Crystal record: CrInTe4 (P2/m)

CrInTe4 was derived from CrAuTe4 (P2/m) by replacing Au by In.

How was it computed?
We optimised the atoms and lattice with plane-wave PBEsol in our DFT code, keeping the symmetry. We then ran the hybrid HSE06 (our DFT code) and r2SCAN (VASP) on the result. For comparison we relaxed it with the machine-learned potential MACE-MPA-0.

Computing times, on virtual CPUs of a shared AMD EPYC server
Method | k-points | One run
PBEsol (our DFT code) | 8×6×2 | 1.9 min on 2 CPUs
r2SCAN (VASP) | 8×6×2 | not given
HSE06 (our DFT code) | 8×6×2 | 91 s on 16 CPUs
MACE-MPA-0 | n/a | under 1 s on 1 CPU
PBEsol+DMFT (w2dynamics) | 10×6×6 | not given
One run is the wall time to compute the 12-atom cell from scratch, at fixed geometry with those k-points, plus any analysis of its bands, orbitals and charges, which differs between methods. DMFT's k-points and times are for primitive cells, which can have fewer atoms, and one run covers its bands and all the iterations of its loop.

HSE06 tends to make a metal's bands too wide and its moments too large, so a GGA is often nearer to measurement. The density of states is a broadened average over interpolated bands, and can be 20% or more from the value at the Fermi level itself. Bulk CrInTe4 was computed with one antiparallel order, which can lower its symmetry. At its relaxed geometry under PBEsol, the parallel order ends about 30 meV per magnetic atom higher, and no other order was tried.

Where are the atoms?
data_CrInTe4
_symmetry_space_group_name_H-M 'P2/m'
_symmetry_Int_Tables_number 10
_cell_length_a 5.761
_cell_length_b 3.842
_cell_length_c 7.431
_cell_angle_alpha 90
_cell_angle_beta 97.56
_cell_angle_gamma 90
loop_
_atom_site_label
_atom_site_fract_x
_atom_site_fract_y
_atom_site_fract_z
Cr1 0 0.5 0.5
Te1 0.2596 0 0.3738
Te2 0.7227 0.5 0.1897
In1 0 0 0

What does the calculation predict?
Method | Formation energy (eV/atom) | Volume per atom (Å³) | Density of states within 0.4 eV of E_F (states/eV per atom)
PBEsol | −0.128 | 27.18 | 0.52
HSE06 | n/a | n/a | 0.36
MACE-MPA-0 | −0.207 | 29.81 | n/a
r2SCAN | n/a | n/a | 0.43

It has no band gap in PBEsol, and the states at the Fermi level are mainly Te p. It has none in HSE06 either. Dynamical mean-field theory (PBEsol+DMFT in w2dynamics; U = 4.5 eV and J = 0.7 eV on Cr d; a static U of 2 eV on Te p) describes the paramagnet at 600 K. Such results depend on U and J, and some true Mott insulators stay metals. The paramagnet is a metal whose carriers scatter off the localised d electrons of Cr, so no mass enhancement is given. It has unscreened d moments of up to 3.0 μB.

What is known of its stability?
At 0 K, MACE-MPA-0 finds it unstable, with imaginary vibration at the zone centre (down to 38i cm⁻¹).